Relaxed structures: CuGa2

One point defect at a time was put into CuGa2: Ga vacancy; Cu-on-Ga antisite. The perfect cell has 24 atoms. Its lattice was held, and the atoms relaxed.

CuGa2 (P4/mmm), relaxed in r2SCAN (VASP):
{"group": "P4/mmm", "cell": {"a": 2.823, "c": 5.724}, "sites": [["Cu", "1a", 0, 0, 0], ["Ga", "2h", 0.5, 0.5, 0.2833]]}

A neutral Ga vacancy in CuGa2 (P4/mmm), 24-atom cell, relaxed in r2SCAN (VASP):
{"group": "I4mm", "cell": {"a": 7.984, "c": 11.447}, "sites": [["Cu", "8d", 0, 0.2491, 0.997], ["Cu", "8d", 0, 0.2502, 0.5041], ["Ga", "2a", 0, 0, 0.3567], ["Ga", "2a", 0, 0, 0.6429], ["Ga", "2a", 0, 0, 0.8602], ["Ga", "4b", 0, 0.5, 0.1417], ["Ga", "4b", 0, 0.5, 0.3589], ["Ga", "8c", 0.2394, 0.2394, 0.14], ["Ga", "8c", 0.246, 0.246, 0.3581]]}

A neutral Ga vacancy in CuGa2 (P4/mmm), 24-atom cell, relaxed in LDA (GPAW):
{"group": "I4mm", "cell": {"a": 7.89, "c": 11.326}, "sites": [["Cu", "8d", 0, 0.2482, 0.504], ["Cu", "8d", 0, 0.2484, 0.9974], ["Ga", "2a", 0, 0, 0.3486], ["Ga", "2a", 0, 0, 0.6428], ["Ga", "2a", 0, 0, 0.8603], ["Ga", "4b", 0, 0.5, 0.1413], ["Ga", "4b", 0, 0.5, 0.3598], ["Ga", "8c", 0.2375, 0.2375, 0.1406], ["Ga", "8c", 0.2467, 0.2467, 0.3591]]}

A neutral Cu-on-Ga antisite in CuGa2 (P4/mmm), 24-atom cell, relaxed in r2SCAN (VASP):
{"group": "I4mm", "cell": {"a": 7.984, "c": 11.447}, "sites": [["Cu", "2a", 0, 0, 0.1324], ["Cu", "8d", 0, 0.246, 0.5039], ["Cu", "8d", 0, 0.2531, 0.9968], ["Ga", "2a", 0, 0, 0.3473], ["Ga", "2a", 0, 0, 0.6459], ["Ga", "2a", 0, 0, 0.8628], ["Ga", "4b", 0, 0.5, 0.1411], ["Ga", "4b", 0, 0.5, 0.3591], ["Ga", "8c", 0.2375, 0.2375, 0.1425], ["Ga", "8c", 0.2476, 0.2476, 0.3597]]}

A neutral Cu-on-Ga antisite in CuGa2 (P4/mmm), 24-atom cell, relaxed in LDA (GPAW):
{"group": "I4mm", "cell": {"a": 7.89, "c": 11.326}, "sites": [["Cu", "2a", 0, 0, 0.1312], ["Cu", "8d", 0, 0.2453, 0.5039], ["Cu", "8d", 0, 0.2532, 0.9969], ["Ga", "2a", 0, 0, 0.3453], ["Ga", "2a", 0, 0, 0.6457], ["Ga", "2a", 0, 0, 0.8629], ["Ga", "4b", 0, 0.5, 0.1408], ["Ga", "4b", 0, 0.5, 0.3593], ["Ga", "8c", 0.2366, 0.2366, 0.1428], ["Ga", "8c", 0.2478, 0.2478, 0.3602]]}
